Relaxed structures: SiO2

A uniaxial stress strained SiO2 along [100]. Positive strain is tensile. The atoms and the rest of the lattice relaxed, so that the only stress is the imposed one.

SiO2 (P1), relaxed in HSE06 (VASP):
12
Lattice="-4.925 -0.0052 0.0055 1.5229 -6.0423 -3.3965 1.5347 0.0392 6.9263" pbc="T T T"
O -1.953 -5.246 -2.831
Si -0.733 -5.211 -1.78
O -0.177 -3.698 -1.526
O -1.29 -5.718 -0.333
Si 0.391 -3.186 -0.081
O -4.235 -1.62 -0.123
Si -4.72 -0.095 0.05
O -3.197 -4.001 0.279
Si -1.858 -4.701 0.814
O -0.734 -3.548 1.034
O -1.034 -0.071 1.08
O -2.154 -5.503 2.167

SiO2 (P1), -1% uniaxial strain along [100], relaxed in HSE06 (VASP):
12
Lattice="-4.8757 0.003 0.0022 1.5156 -6.0546 -3.4067 1.5238 0.0397 6.9449" pbc="T T T"
O -1.929 -5.239 -2.844
Si -0.72 -5.213 -1.782
O -0.173 -3.697 -1.529
O -1.265 -5.727 -0.333
Si 0.394 -3.185 -0.085
O -4.179 -1.611 -0.13
Si -4.674 -0.089 0.043
O -3.155 -4.006 0.266
Si -1.83 -4.712 0.816
O -0.717 -3.551 1.041
O -1.027 -0.075 1.086
O -2.132 -5.515 2.167

SiO2 (P1), -1% uniaxial strain along [100], relaxed in PBEsol (Quantum ESPRESSO) (doubtful: it relaxed to a cell whose proportions differ from the given one's by over 8%):
12
Lattice="-4.8827 0.0108 -0.003 1.5237 -6.0637 -3.4102 1.5335 0.0381 6.9555" pbc="T T T"
O -1.924 -5.217 -2.861
Si -0.714 -5.216 -1.784
O -0.175 -3.685 -1.546
O -1.252 -5.75 -0.329
Si 0.397 -3.188 -0.088
O -4.154 -1.602 -0.135
Si -4.68 -0.079 0.041
O -3.156 -4.02 0.242
Si -1.823 -4.717 0.813
O -0.714 -3.543 1.056
O -1.027 -0.093 1.103
O -2.15 -5.521 2.171

SiO2 (P1), -1% uniaxial strain along [100], relaxed in r2SCAN (VASP):
12
Lattice="-4.8691 0.0122 -0.0029 1.5213 -6.0515 -3.4034 1.5291 0.04 6.9373" pbc="T T T"
O -1.917 -5.216 -2.852
Si -0.71 -5.206 -1.784
O -0.166 -3.687 -1.536
O -1.255 -5.725 -0.335
Si 0.403 -3.178 -0.089
O -4.153 -1.596 -0.134
Si -4.667 -0.079 0.04
O -3.145 -4.002 0.249
Si -1.822 -4.706 0.812
O -0.709 -3.542 1.041
O -1.024 -0.084 1.095
O -2.134 -5.506 2.164

SiO2 (P1), +1% uniaxial strain along [100], relaxed in HSE06 (VASP):
12
Lattice="-4.9743 -0.0123 0.0108 1.5331 -6.0262 -3.3867 1.543 0.0368 6.9095" pbc="T T T"
O -1.979 -5.243 -2.817
Si -0.747 -5.203 -1.778
O -0.18 -3.694 -1.519
O -1.313 -5.707 -0.333
Si 0.391 -3.186 -0.074
O -4.289 -1.626 -0.108
Si -4.768 -0.098 0.059
O -3.234 -3.993 0.293
Si -1.883 -4.69 0.813
O -0.746 -3.548 1.031
O -1.047 -0.066 1.071
O -2.175 -5.491 2.167

SiO2 (P1), +1% uniaxial strain along [100], relaxed in PBEsol (Quantum ESPRESSO) (doubtful: it relaxed to a cell whose proportions differ from the given one's by over 8%):
12
Lattice="-4.9813 -0.0046 0.0048 1.5407 -6.038 -3.3883 1.5534 0.0348 6.9177" pbc="T T T"
O -1.975 -5.227 -2.832
Si -0.741 -5.21 -1.778
O -0.181 -3.687 -1.537
O -1.301 -5.732 -0.327
Si 0.395 -3.191 -0.079
O -4.266 -1.617 -0.119
Si -4.774 -0.09 0.058
O -3.232 -4.005 0.269
Si -1.877 -4.695 0.811
O -0.741 -3.54 1.045
O -1.046 -0.088 1.09
O -2.195 -5.495 2.173

SiO2 (P1), +1% uniaxial strain along [100], relaxed in r2SCAN (VASP):
12
Lattice="-4.9675 -0.0032 0.0053 1.5384 -6.0241 -3.3817 1.5484 0.0359 6.9008" pbc="T T T"
O -1.968 -5.222 -2.822
Si -0.738 -5.199 -1.778
O -0.172 -3.687 -1.526
O -1.303 -5.707 -0.332
Si 0.4 -3.18 -0.078
O -4.264 -1.611 -0.115
Si -4.762 -0.089 0.057
O -3.221 -3.988 0.276
Si -1.875 -4.684 0.811
O -0.737 -3.539 1.031
O -1.045 -0.078 1.08
O -2.178 -5.48 2.166

SiO2 (P1), +2% uniaxial strain along [100], relaxed in HSE06 (VASP):
12
Lattice="-5.0235 -0.0198 0.0155 1.5427 -6.0109 -3.3768 1.552 0.0353 6.8914" pbc="T T T"
O -2.004 -5.243 -2.804
Si -0.76 -5.196 -1.776
O -0.184 -3.691 -1.513
O -1.336 -5.696 -0.333
Si 0.39 -3.186 -0.068
O -4.343 -1.632 -0.094
Si -4.816 -0.103 0.068
O -3.272 -3.987 0.304
Si -1.909 -4.678 0.812
O -0.759 -3.546 1.027
O -1.058 -0.062 1.062
O -2.197 -5.479 2.167

SiO2 (P1), +2% uniaxial strain along [100], relaxed in PBEsol (Quantum ESPRESSO) (doubtful: it relaxed to a cell whose proportions differ from the given one's by over 8%):
12
Lattice="-5.0306 -0.0111 0.0103 1.5518 -6.0206 -3.3782 1.5614 0.0315 6.9013" pbc="T T T"
O -2.001 -5.221 -2.817
Si -0.754 -5.201 -1.776
O -0.183 -3.681 -1.529
O -1.324 -5.721 -0.327
Si 0.396 -3.19 -0.071
O -4.319 -1.622 -0.101
Si -4.823 -0.092 0.067
O -3.268 -3.997 0.283
Si -1.901 -4.683 0.81
O -0.752 -3.54 1.043
O -1.061 -0.082 1.079
O -2.215 -5.484 2.173

SiO2 (P1), +2% uniaxial strain along [100], relaxed in r2SCAN (VASP):
12
Lattice="-5.0166 -0.0101 0.0102 1.5485 -6.0078 -3.3715 1.5571 0.0335 6.8834" pbc="T T T"
O -1.994 -5.219 -2.809
Si -0.751 -5.191 -1.776
O -0.175 -3.683 -1.519
O -1.326 -5.696 -0.332
Si 0.4 -3.18 -0.071
O -4.317 -1.617 -0.1
Si -4.81 -0.092 0.066
O -3.258 -3.981 0.288
Si -1.9 -4.672 0.81
O -0.749 -3.538 1.028
O -1.057 -0.074 1.071
O -2.2 -5.468 2.167

SiO2 (P1), +2% uniaxial strain along [100], other dimensions held, relaxed in HSE06 (VASP):
12
Lattice="-5.0235 -0.0051 0.0063 1.5541 -6.0418 -3.3968 1.5647 0.0388 6.9268" pbc="T T T"
O -1.989 -5.268 -2.825
Si -0.748 -5.215 -1.791
O -0.162 -3.714 -1.52
O -1.334 -5.705 -0.346
Si 0.404 -3.199 -0.072
O -4.348 -1.625 -0.109
Si -4.815 -0.091 0.057
O -3.26 -3.985 0.307
Si -1.898 -4.689 0.807
O -0.747 -3.559 1.02
O -1.059 -0.052 1.061
O -2.167 -5.492 2.167

SiO2 (P1), +2% uniaxial strain along [100], other dimensions held, relaxed in PBEsol (Quantum ESPRESSO) (doubtful: it relaxed to a cell whose proportions differ from the given one's by over 8%):
12
Lattice="-5.0306 0.0029 0.0002 1.5619 -6.0521 -3.3989 1.5752 0.0369 6.9359" pbc="T T T"
O -1.986 -5.248 -2.839
Si -0.742 -5.221 -1.791
O -0.162 -3.705 -1.537
O -1.323 -5.73 -0.341
Si 0.408 -3.203 -0.077
O -4.326 -1.615 -0.118
Si -4.821 -0.081 0.055
O -3.258 -3.995 0.285
Si -1.892 -4.694 0.804
O -0.742 -3.552 1.034
O -1.06 -0.073 1.079
O -2.186 -5.496 2.172

SiO2 (P1), +2% uniaxial strain along [100], other dimensions held, relaxed in r2SCAN (VASP):
12
Lattice="-5.0167 0.0042 0.0004 1.5592 -6.0397 -3.3922 1.5706 0.0388 6.9179" pbc="T T T"
O -1.979 -5.246 -2.83
Si -0.739 -5.211 -1.791
O -0.154 -3.706 -1.528
O -1.324 -5.705 -0.346
Si 0.412 -3.193 -0.077
O -4.323 -1.61 -0.117
Si -4.808 -0.081 0.055
O -3.247 -3.979 0.29
Si -1.89 -4.683 0.803
O -0.738 -3.55 1.019
O -1.057 -0.064 1.071
O -2.171 -5.481 2.166
